Relaxed structures: Sr3YRhO6

In Sr3YRhO6, one Rh atom in 4 was replaced by Mn or Ir. All runs used one cell of 44 atoms, in which the atoms and the lattice relaxed.

Sr3YRhO6 (R-3c), relaxed in HSE06:
{"group": "R-3c", "cell": {"a": 9.764, "c": 11.299}, "sites": [["O", "36f", 0.0223, 0.1779, 0.388], ["Rh", "6b", 0, 0, 0], ["Sr", "18e", 0, 0.3688, 0.25], ["Y", "6a", 0, 0, 0.25]]}

Sr3YRhO6 (R-3c), relaxed in r2SCAN:
{"group": "R-3c", "cell": {"a": 9.774, "c": 11.336}, "sites": [["O", "36f", 0.0225, 0.1789, 0.3877], ["Rh", "6b", 0, 0, 0], ["Sr", "18e", 0, 0.3694, 0.25], ["Y", "6a", 0, 0, 0.25]]}

Sr3YRhO6 (R-3c), relaxed in r2SCAN+rVV10:
{"group": "R-3c", "cell": {"a": 9.728, "c": 11.307}, "sites": [["O", "36f", 0.0228, 0.1796, 0.3878], ["Rh", "6b", 0, 0, 0], ["Sr", "18e", 0, 0.3699, 0.25], ["Y", "6a", 0, 0, 0.25]]}

Mn substituting for Rh in Sr3YRhO6 (R-3c), 1 in 4, spin-polarized, relaxed in HSE06:
{"group": "P-1", "cell": {"a": 9.363, "b": 9.423, "c": 9.46, "alpha": 62.28, "beta": 62.69, "gamma": 62.58}, "sites": [["Mn", "1a", 0, 0, 0], ["O", "2i", 0.0385, 0.1734, 0.3734], ["O", "2i", 0.0723, 0.203, 0.8848], ["O", "2i", 0.1282, 0.9162, 0.7764], ["O", "2i", 0.1284, 0.4627, 0.3259], ["O", "2i", 0.1694, 0.3719, 0.0387], ["O", "2i", 0.2015, 0.8838, 0.0753], ["O", "2i", 0.2882, 0.6233, 0.4199], ["O", "2i", 0.3308, 0.1301, 0.4584], ["O", "2i", 0.3713, 0.0389, 0.1719], ["O", "2i", 0.3798, 0.5723, 0.7128], ["O", "2i", 0.4186, 0.2896, 0.6211], ["O", "2i", 0.4636, 0.328, 0.1266], ["Rh", "1h", 0.5, 0.5, 0.5], ["Rh", "2i", 0.2505, 0.2508, 0.249], ["Sr", "2i", 0.0044, 0.7448, 0.3772], ["Sr", "2i", 0.1256, 0.492, 0.7559], ["Sr", "2i", 0.2449, 0.8741, 0.505], ["Sr", "2i", 0.2568, 0.6243, 0.9908], ["Sr", "2i", 0.3751, 0.0049, 0.7413], ["Sr", "2i", 0.4928, 0.7583, 0.1242], ["Y", "2i", 0.1198, 0.1264, 0.1301], ["Y", "2i", 0.3757, 0.3769, 0.3726]]}

Mn substituting for Rh in Sr3YRhO6 (R-3c), 1 in 4, spin-polarized, relaxed in PBEsol:
{"group": "P-1", "cell": {"a": 9.313, "b": 9.371, "c": 9.415, "alpha": 62.12, "beta": 62.58, "gamma": 62.44}, "sites": [["Mn", "1a", 0, 0, 0], ["O", "2i", 0.037, 0.1731, 0.3748], ["O", "2i", 0.072, 0.2033, 0.8838], ["O", "2i", 0.1269, 0.4643, 0.3257], ["O", "2i", 0.1298, 0.9159, 0.7754], ["O", "2i", 0.1691, 0.3733, 0.0373], ["O", "2i", 0.203, 0.8822, 0.0754], ["O", "2i", 0.2866, 0.6244, 0.4201], ["O", "2i", 0.3305, 0.1285, 0.4598], ["O", "2i", 0.3729, 0.0377, 0.1716], ["O", "2i", 0.3784, 0.5723, 0.7142], ["O", "2i", 0.4184, 0.2881, 0.6227], ["O", "2i", 0.465, 0.3279, 0.1252], ["Rh", "1h", 0.5, 0.5, 0.5], ["Rh", "2i", 0.2504, 0.2507, 0.2488], ["Sr", "2i", 0.0042, 0.745, 0.377], ["Sr", "2i", 0.1256, 0.4921, 0.7557], ["Sr", "2i", 0.2453, 0.8739, 0.5043], ["Sr", "2i", 0.2567, 0.6246, 0.9909], ["Sr", "2i", 0.3746, 0.0047, 0.7418], ["Sr", "2i", 0.4929, 0.7583, 0.1241], ["Y", "2i", 0.1196, 0.126, 0.1301], ["Y", "2i", 0.3757, 0.3768, 0.3726]]}

Mn substituting for Rh in Sr3YRhO6 (R-3c), 1 in 4, spin-polarized, relaxed in r2SCAN:
{"group": "P-1", "cell": {"a": 9.383, "b": 9.443, "c": 9.479, "alpha": 62.18, "beta": 62.61, "gamma": 62.48}, "sites": [["Mn", "1a", 0, 0, 0], ["O", "2i", 0.0374, 0.173, 0.3743], ["O", "2i", 0.0727, 0.2041, 0.8836], ["O", "2i", 0.1275, 0.4637, 0.3262], ["O", "2i", 0.1285, 0.9164, 0.7764], ["O", "2i", 0.1691, 0.3729, 0.0376], ["O", "2i", 0.2017, 0.8834, 0.0747], ["O", "2i", 0.2873, 0.6243, 0.4191], ["O", "2i", 0.3309, 0.1289, 0.4596], ["O", "2i", 0.3722, 0.0378, 0.1714], ["O", "2i", 0.3786, 0.573, 0.7136], ["O", "2i", 0.4183, 0.2885, 0.6222], ["O", "2i", 0.4647, 0.3281, 0.1255], ["Rh", "1h", 0.5, 0.5, 0.5], ["Rh", "2i", 0.2505, 0.2506, 0.2489], ["Sr", "2i", 0.0037, 0.7454, 0.377], ["Sr", "2i", 0.1256, 0.4924, 0.7552], ["Sr", "2i", 0.2455, 0.8741, 0.5043], ["Sr", "2i", 0.2561, 0.6244, 0.9914], ["Sr", "2i", 0.3747, 0.0046, 0.7422], ["Sr", "2i", 0.4933, 0.7578, 0.1241], ["Y", "2i", 0.1196, 0.1265, 0.1298], ["Y", "2i", 0.3758, 0.3767, 0.3726]]}

Mn substituting for Rh in Sr3YRhO6 (R-3c), 1 in 4, spin-polarized, relaxed in r2SCAN+rVV10:
{"group": "P-1", "cell": {"a": 9.353, "b": 9.408, "c": 9.45, "alpha": 62.09, "beta": 62.52, "gamma": 62.4}, "sites": [["Mn", "1a", 0, 0, 0], ["O", "2i", 0.037, 0.1726, 0.375], ["O", "2i", 0.0728, 0.2037, 0.8833], ["O", "2i", 0.1268, 0.4642, 0.3264], ["O", "2i", 0.1291, 0.9163, 0.7764], ["O", "2i", 0.1688, 0.3735, 0.0372], ["O", "2i", 0.2028, 0.8821, 0.0754], ["O", "2i", 0.2868, 0.6248, 0.4192], ["O", "2i", 0.3311, 0.1282, 0.4599], ["O", "2i", 0.373, 0.0375, 0.1712], ["O", "2i", 0.378, 0.5735, 0.7138], ["O", "2i", 0.4179, 0.2881, 0.623], ["O", "2i", 0.4648, 0.3285, 0.125], ["Rh", "1h", 0.5, 0.5, 0.5], ["Rh", "2i", 0.2504, 0.2507, 0.2489], ["Sr", "2i", 0.0033, 0.7458, 0.3769], ["Sr", "2i", 0.1255, 0.4928, 0.7549], ["Sr", "2i", 0.2461, 0.874, 0.5038], ["Sr", "2i", 0.2558, 0.6244, 0.9919], ["Sr", "2i", 0.3747, 0.0041, 0.7427], ["Sr", "2i", 0.4936, 0.7574, 0.1241], ["Y", "2i", 0.1198, 0.1261, 0.1299], ["Y", "2i", 0.3757, 0.3767, 0.3727]]}

Ir substituting for Rh in Sr3YRhO6 (R-3c), 1 in 4, relaxed in HSE06:
{"group": "R-3", "cell": {"a": 9.765, "c": 22.632}, "sites": [["Ir", "3a", 0, 0, 0], ["O", "18f", 0.0218, 0.8442, 0.556], ["O", "18f", 0.0223, 0.1778, 0.3062], ["O", "18f", 0.0224, 0.1779, 0.8057], ["O", "18f", 0.0227, 0.844, 0.0567], ["Rh", "3b", 0, 0, 0.5], ["Rh", "6c", 0, 0, 0.2503], ["Sr", "18f", 0.0001, 0.6313, 0.1251], ["Sr", "18f", 0.0003, 0.3689, 0.3751], ["Y", "6c", 0, 0, 0.1256], ["Y", "6c", 0, 0, 0.3751]]}

Ir substituting for Rh in Sr3YRhO6 (R-3c), 1 in 4, relaxed in PBEsol:
{"group": "R-3", "cell": {"a": 9.696, "c": 22.554}, "sites": [["Ir", "3a", 0, 0, 0], ["O", "18f", 0.022, 0.8429, 0.556], ["O", "18f", 0.0223, 0.1792, 0.3062], ["O", "18f", 0.0223, 0.1793, 0.8057], ["O", "18f", 0.0225, 0.8428, 0.0566], ["Rh", "3b", 0, 0, 0.5], ["Rh", "6c", 0, 0, 0.2503], ["Sr", "18f", 0.0002, 0.6313, 0.125], ["Sr", "18f", 0.0003, 0.369, 0.3751], ["Y", "6c", 0, 0, 0.1257], ["Y", "6c", 0, 0, 0.3751]]}

Ir substituting for Rh in Sr3YRhO6 (R-3c), 1 in 4, relaxed in r2SCAN:
{"group": "R-3", "cell": {"a": 9.775, "c": 22.707}, "sites": [["Ir", "3a", 0, 0, 0], ["O", "18f", 0.0221, 0.8434, 0.5561], ["O", "18f", 0.0224, 0.1789, 0.3063], ["O", "18f", 0.0225, 0.179, 0.8058], ["O", "18f", 0.0227, 0.8433, 0.0567], ["Rh", "3b", 0, 0, 0.5], ["Rh", "6c", 0, 0, 0.2503], ["Sr", "18f", 0.0001, 0.6307, 0.125], ["Sr", "18f", 0.0002, 0.3695, 0.3751], ["Y", "6c", 0, 0, 0.1256], ["Y", "6c", 0, 0, 0.3751]]}

Ir substituting for Rh in Sr3YRhO6 (R-3c), 1 in 4, relaxed in r2SCAN+rVV10:
{"group": "R-3", "cell": {"a": 9.728, "c": 22.649}, "sites": [["Ir", "3a", 0, 0, 0], ["O", "18f", 0.0225, 0.8431, 0.5561], ["O", "18f", 0.0227, 0.1796, 0.3063], ["O", "18f", 0.0228, 0.1797, 0.8058], ["O", "18f", 0.023, 0.8429, 0.0567], ["Rh", "3b", 0, 0, 0.5], ["Rh", "6c", 0, 0, 0.2503], ["Sr", "18f", 0.0001, 0.6303, 0.125], ["Sr", "18f", 0.0002, 0.3699, 0.3751], ["Y", "6c", 0, 0, 0.1256], ["Y", "6c", 0, 0, 0.3751]]}
